Relaxed structures: CdTe

Biaxial strain was applied to CdTe in the (001) plane. Positive strain is tensile. The atoms and the rest of the lattice relaxed, so that the only stress is the imposed one.

CdTe (F-43m), -2.4% biaxial strain in the (001) plane, relaxed in PBEsol (Quantum ESPRESSO):
{"group": "I-4m2", "cell": {"a": 4.481, "c": 6.699}, "sites": [["Cd", "2a", 0, 0, 0], ["Te", "2d", 0, 0.5, 0.75]]}

CdTe (F-43m), -2.4% biaxial strain in the (001) plane, relaxed in r2SCAN (GPAW):
{"group": "I-4m2", "cell": {"a": 4.516, "c": 6.748}, "sites": [["Cd", "2a", 0, 0, 0], ["Te", "2d", 0, 0.5, 0.75]]}

CdTe (F-43m), -1.2% biaxial strain in the (001) plane, relaxed in PBEsol (Quantum ESPRESSO):
{"group": "I-4m2", "cell": {"a": 4.536, "c": 6.597}, "sites": [["Cd", "2a", 0, 0, 0], ["Te", "2d", 0, 0.5, 0.75]]}

CdTe (F-43m), -1.2% biaxial strain in the (001) plane, relaxed in r2SCAN (GPAW):
{"group": "I-4m2", "cell": {"a": 4.571, "c": 6.646}, "sites": [["Cd", "2a", 0, 0, 0], ["Te", "2d", 0, 0.5, 0.75]]}

CdTe (F-43m), +2.4% biaxial strain in the (001) plane, other dimensions held, relaxed in PBEsol (Quantum ESPRESSO):
{"group": "I-4m2", "cell": {"a": 4.701, "c": 6.492}, "sites": [["Cd", "2a", 0, 0, 0], ["Te", "2c", 0, 0.5, 0.25]]}

CdTe (F-43m), +2.4% biaxial strain in the (001) plane, other dimensions held, relaxed in r2SCAN (GPAW):
{"group": "I-4m2", "cell": {"a": 4.738, "c": 6.543}, "sites": [["Cd", "2a", 0, 0, 0], ["Te", "2c", 0, 0.5, 0.25]]}
